Relaxed structures: NpAl4

In NpAl4, one Al atom in 24 (12-fold site) was replaced by Ni or Zn. All runs used one cell of 30 atoms, in which the atoms and the lattice relaxed.

NpAl4 (C2/c), spin-polarized, not the ground state, relaxed in PBEsol:
{"group": "C2/c", "cell": {"a": 7.474, "b": 13.72, "c": 4.395, "beta": 126.01}, "sites": [["Al", "4c", 0.25, 0.25, 0], ["Al", "4e", 0, 0.3633, 0.25], ["Al", "8f", 0.2356, 0.4491, 0.9856], ["Np", "4e", 0, 0.142, 0.25]]}

Ni substituting for Al (12-fold site) in NpAl4 (C2/c), 1 in 24, spin-polarized, not the ground state, relaxed in PBEsol:
{"group": "P-1", "cell": {"a": 7.457, "b": 7.701, "c": 10.653, "alpha": 88.36, "beta": 88.19, "gamma": 62.18}, "sites": [["Al", "1f", 0.5, 0, 0.5], ["Al", "2i", 0.0364, 0.5912, 0.8386], ["Al", "2i", 0.0396, 0.603, 0.3294], ["Al", "2i", 0.0494, 0.2256, 0.9176], ["Al", "2i", 0.1665, 0.999, 0.667], ["Al", "2i", 0.1763, 0.0114, 0.1573], ["Al", "2i", 0.2824, 0.773, 0.415], ["Al", "2i", 0.3, 0.3755, 0.0074], ["Al", "2i", 0.3076, 0.3988, 0.4975], ["Al", "2i", 0.3528, 0.6025, 0.1692], ["Al", "2i", 0.3765, 0.599, 0.6631], ["Al", "2i", 0.3821, 0.2303, 0.2529], ["Ni", "1d", 0.5, 0, 0], ["Np", "2i", 0.0558, 0.2162, 0.4166], ["Np", "2i", 0.2783, 0.784, 0.9148], ["Np", "2i", 0.3926, 0.2097, 0.7534]]}

Zn substituting for Al (12-fold site) in NpAl4 (C2/c), 1 in 24, spin-polarized, not the ground state, relaxed in PBEsol:
{"group": "P-1", "cell": {"a": 7.476, "b": 7.801, "c": 10.676, "alpha": 89.25, "beta": 88.47, "gamma": 61.38}, "sites": [["Al", "1a", 0, 0, 0], ["Al", "2i", 0.1142, 0.7732, 0.7502], ["Al", "2i", 0.1228, 0.4012, 0.3392], ["Al", "2i", 0.1437, 0.3981, 0.8289], ["Al", "2i", 0.1859, 0.6094, 0.505], ["Al", "2i", 0.209, 0.6013, 0.9949], ["Al", "2i", 0.2203, 0.2266, 0.5838], ["Al", "2i", 0.33, 0.0012, 0.3347], ["Al", "2i", 0.3336, 0.9998, 0.833], ["Al", "2i", 0.4471, 0.7734, 0.0832], ["Al", "2i", 0.4576, 0.3984, 0.6704], ["Al", "2i", 0.4766, 0.3991, 0.162], ["Np", "2i", 0.1082, 0.7834, 0.2488], ["Np", "2i", 0.2248, 0.2163, 0.084], ["Np", "2i", 0.4443, 0.7825, 0.584], ["Zn", "1b", 0, 0, 0.5]]}
